Crystal record: Cr3As2O8 (P21/c)

The starting structure is that of Ni3P2O8 (P21/c), with Ni replaced by Cr, and P replaced by As.

VASP relaxed the atoms and the lattice in PBE+U, with PBE PAW potentials (O, Cr_pv, As), a 520 eV cutoff, Gaussian smearing of 0.05 eV, U = 3.7 eV on Cr d and 4×5×2 k-points along the computed cell's own vectors. r2SCAN was run once at that geometry, with no U, from the same starting spins. Its potential for Cr has the 3p shell in the core. The spins are collinear and spin–orbit coupling is left out, so no moment has an orbital part. An atom's moment is the part within a sphere round it, so the atoms' moments needn't add up to the cell's. In a test, such moments on V to Ni lay typically 0.2 to 0.4 μB from measured ordered moments. In a test, a search of spin orders like the one below ended with antiparallel spins for three in four known antiferromagnets, and with parallel ones for seven in eight ferromagnets.

Computing times, on virtual CPUs of a shared server
Method | k-points | Work | Runs | Total CPU time
PBE+U (VASP) | 4×5×2 | 1 cell of 26 atoms, relaxed | 8 | 4.8 h
r2SCAN (VASP) | 4×5×2 | 1 cell of 26 atoms, fixed geometry | 1 | 82 min
A total includes any relaxation, mostly from another method's geometry, and further runs for band edges, spin states, other properties or references, whose cells and meshes can differ.

The PBE+U formation energy is against the pure elements, each relaxed by the same method but with no U on Cr. It includes the fitted corrections of Wang et al. (2021) that the Materials Project uses: −0.687 eV for each O and −1.999 eV for each Cr. In a test on known compounds, such values lay typically 0.05 eV per atom from measured enthalpies, and over 0.18 in one case of ten. It doesn't show whether the crystal is stable against other compounds.

The crystal is monoclinic (P21/c). Its 26-atom cell in extended XYZ format, in Å:
26
Lattice="6.426 0 -0.054 0 5.1138 0 -0.3191 0 10.823" pbc="T T T"
O 3.152 3.576 1.369
O 3.114 1.019 3.989
O 2.955 1.537 9.4
O 2.993 4.094 6.78
O 0.587 3.305 2.312
O 5.679 0.748 3.046
O 5.52 1.809 8.457
O 0.428 4.366 7.723
O 1.045 4.37 4.929
O 5.222 1.813 0.428
O 1.74 1.526 6.672
O 4.208 4.083 9.509
O 4.367 3.588 4.097
O 5.062 0.744 5.84
O 0.885 3.301 10.341
O 1.899 1.031 1.26
Cr 4.906 2.766 2.203
Cr 1.361 0.209 3.155
Cr 4.746 4.905 7.614
Cr 1.201 2.348 8.566
Cr 3.213 0 -0.027
Cr 3.053 2.557 5.384
As 1.625 2.743 1.078
As 4.641 0.187 4.28
As 4.482 2.37 9.691
As 1.466 4.927 6.489

Spin moments in μB, in the same order of atoms:
PBE+U: 0.00 0.00 0.00 0.00 0.01 0.01 0.01 0.01 −0.02 −0.02 0.01 0.01 0.01 −0.02 −0.02 0.01 3.74 3.74 3.74 3.74 −3.75 −3.75 0.02 0.02 0.02 0.02
r2SCAN: 0.01 0.01 0.01 0.01 0.02 0.02 0.02 0.02 −0.03 −0.03 0.01 0.01 0.01 −0.03 −0.03 0.01 3.71 3.71 3.71 3.71 −3.72 −3.72 0.02 0.02 0.02 0.02

Net spin moment of the 26-atom cell: PBE+U gives 8.00 μB, r2SCAN gives 7.99 μB
Formation energy: PBE+U gives −1.871 eV/atom
Volume: PBE+U gives 13.68 Å³ per atom

In PBE+U the state given has antiparallel spins that don't cancel, and a gap at the computed k-points. Its spins started with sizes of 4 μB on Cr. The crystal was first relaxed from a start with parallel spins, and two other patterns of signs were then tried at that geometry. The lower lay 7 meV per atom of Cr below the first state, so it was relaxed in its turn and is the one given. The first had parallel spins, with a net moment of 24.00 μB for this cell. So small a difference leaves the true order open. The relaxation kept the symmetry of the atoms and their starting spins. Any distortions of under 0.02 Å were then averaged out.